Relaxed structures: Al5C3N

In Al5C3N, every Al atom was replaced by Sc, Ga or In. Each began in the structure of Al5C3N, and the atoms and the lattice relaxed within its symmetry.

Al5C3N (P63mc), relaxed in BEEF-vdW (VASP) (doubtful: the result may have an error that comes from the set-up or the analysis):
{"group": "P6_3mc", "cell": {"a": 3.306, "c": 21.825}, "sites": [["Al", "2a", 0, 0, 0.1858], ["Al", "2a", 0, 0, 0.4974], ["Al", "2b", "1/3", "2/3", 0.0821], ["Al", "2b", "1/3", "2/3", 0.3005], ["Al", "2b", "1/3", "2/3", 0.8922], ["C", "2a", 0, 0, 0.096], ["C", "2a", 0, 0, 0.3431], ["C", "2b", "1/3", "2/3", 0.9792], ["N", "2b", "1/3", "2/3", 0.2156]]}

Sc5C3N (P63mc), relaxed in r2SCAN (VASP) (doubtful: the result may have an error that comes from the set-up or the analysis):
{"group": "P6_3mc", "cell": {"a": 3.749, "c": 23.167}, "sites": [["C", "2a", 0, 0, 0.0986], ["C", "2a", 0, 0, 0.3382], ["C", "2b", "1/3", "2/3", 0.9802], ["N", "2b", "1/3", "2/3", 0.2067], ["Sc", "2a", 0, 0, 0.1902], ["Sc", "2a", 0, 0, 0.4982], ["Sc", "2b", "1/3", "2/3", 0.0937], ["Sc", "2b", "1/3", "2/3", 0.2958], ["Sc", "2b", "1/3", "2/3", 0.8904]]}

Sc5C3N (P63mc), relaxed in BEEF-vdW (VASP) (doubtful: the result may have an error that comes from the set-up or the analysis):
{"group": "P6_3mc", "cell": {"a": 3.752, "c": 23.264}, "sites": [["C", "2a", 0, 0, 0.0984], ["C", "2a", 0, 0, 0.3386], ["C", "2b", "1/3", "2/3", 0.9802], ["N", "2b", "1/3", "2/3", 0.207], ["Sc", "2a", 0, 0, 0.1899], ["Sc", "2a", 0, 0, 0.498], ["Sc", "2b", "1/3", "2/3", 0.0932], ["Sc", "2b", "1/3", "2/3", 0.2962], ["Sc", "2b", "1/3", "2/3", 0.8904]]}

Ga5C3N (P63mc), relaxed in BEEF-vdW (VASP) (doubtful: the result may have an error that comes from the set-up or the analysis):
{"group": "P6_3mc", "cell": {"a": 3.375, "c": 23.179}, "sites": [["C", "2a", 0, 0, 0.0991], ["C", "2a", 0, 0, 0.342], ["C", "2b", "1/3", "2/3", 0.9755], ["Ga", "2a", 0, 0, 0.1875], ["Ga", "2a", 0, 0, 0.4924], ["Ga", "2b", "1/3", "2/3", 0.0873], ["Ga", "2b", "1/3", "2/3", 0.3008], ["Ga", "2b", "1/3", "2/3", 0.8902], ["N", "2b", "1/3", "2/3", 0.2171]]}

In5C3N (P63mc), relaxed in LDA (GPAW) (doubtful: the result may have an error that comes from the set-up or the analysis):
{"group": "P6_3mc", "cell": {"a": 3.647, "c": 24.909}, "sites": [["C", "2a", 0, 0, 0.0982], ["C", "2a", 0, 0, 0.3422], ["C", "2b", "1/3", "2/3", 0.977], ["In", "2a", 0, 0, 0.1878], ["In", "2a", 0, 0, 0.4943], ["In", "2b", "1/3", "2/3", 0.0874], ["In", "2b", "1/3", "2/3", 0.2996], ["In", "2b", "1/3", "2/3", 0.8906], ["N", "2b", "1/3", "2/3", 0.2149]]}

In5C3N (P63mc), relaxed in BEEF-vdW (VASP) (doubtful: the result may have an error that comes from the set-up or the analysis):
{"group": "P6_3mc", "cell": {"a": 3.753, "c": 25.824}, "sites": [["C", "2a", 0, 0, 0.099], ["C", "2a", 0, 0, 0.342], ["C", "2b", "1/3", "2/3", 0.9765], ["In", "2a", 0, 0, 0.1881], ["In", "2a", 0, 0, 0.493], ["In", "2b", "1/3", "2/3", 0.0883], ["In", "2b", "1/3", "2/3", 0.2995], ["In", "2b", "1/3", "2/3", 0.8903], ["N", "2b", "1/3", "2/3", 0.2154]]}

Ga5C3N (P63mc), held on the lattice of Al5C3N, relaxed in BEEF-vdW (VASP) (doubtful: the result may have an error that comes from the set-up or the analysis):
{"group": "P6_3mc", "cell": {"a": 3.306, "c": 21.824}, "sites": [["C", "2a", 0, 0, 0.0973], ["C", "2a", 0, 0, 0.3424], ["C", "2b", "1/3", "2/3", 0.9775], ["Ga", "2a", 0, 0, 0.1873], ["Ga", "2a", 0, 0, 0.495], ["Ga", "2b", "1/3", "2/3", 0.085], ["Ga", "2b", "1/3", "2/3", 0.3014], ["Ga", "2b", "1/3", "2/3", 0.8907], ["N", "2b", "1/3", "2/3", 0.2155]]}
